Relaxed structures: NiAgIn3

Biaxial strain was applied to NiAgIn3 in the (10-10) plane. Positive strain is tensile. Indices refer to the conventional cell of the ordered crystal (P3m1). The atoms and the rest of the lattice relaxed, so that the only stress is the imposed one.

NiAgIn3 (P3m1), -0.5% biaxial strain in the (10-10) plane, relaxed in PBE (VASP):
{"group": "Cm", "cell": {"a": 8.089, "b": 4.624, "c": 5.518, "beta": 90.01}, "sites": [["Ag", "2a", 0.1662, 0.5, 0.8455], ["In", "2a", 0.1667, 0.5, 0.3471], ["In", "2a", 0.3339, 0, 0.0537], ["In", "2a", 0.4984, 0.5, 0.6255], ["Ni", "2a", 0.0014, 0, 0.1283]]}

NiAgIn3 (P3m1), +0.5% biaxial strain in the (10-10) plane, relaxed in PBE (VASP):
{"group": "Cm", "cell": {"a": 8.011, "b": 4.671, "c": 5.573, "beta": 90.02}, "sites": [["Ag", "2a", 0.3329, 0, 0.8447], ["In", "2a", 0.1672, 0.5, 0.0538], ["In", "2a", 0.3334, 0, 0.3464], ["In", "2a", 0.4985, 0.5, 0.6258], ["Ni", "2a", 0.0014, 0, 0.1293]]}

NiAgIn3 (P3m1), +1% biaxial strain in the (10-10) plane, relaxed in PBE (VASP):
{"group": "Cm", "cell": {"a": 7.974, "b": 4.694, "c": 5.601, "beta": 90.04}, "sites": [["Ag", "2a", 0.3324, 0, 0.8443], ["In", "2a", 0.1678, 0.5, 0.0539], ["In", "2a", 0.3335, 0, 0.346], ["In", "2a", 0.497, 0.5, 0.6259], ["Ni", "2a", 0.0026, 0, 0.1298]]}

NiAgIn3 (P3m1), +1% biaxial strain in the (10-10) plane, other dimensions held, relaxed in PBE (VASP):
{"group": "Cm", "cell": {"a": 8.049, "b": 4.694, "c": 5.601, "beta": 90.0}, "sites": [["Ag", "2a", 0.3328, 0, 0.1553], ["In", "2a", 0.1673, 0.5, 0.9458], ["In", "2a", 0.3334, 0, 0.6539], ["In", "2a", 0.4985, 0.5, 0.3741], ["Ni", "2a", 0.0014, 0, 0.8709]]}
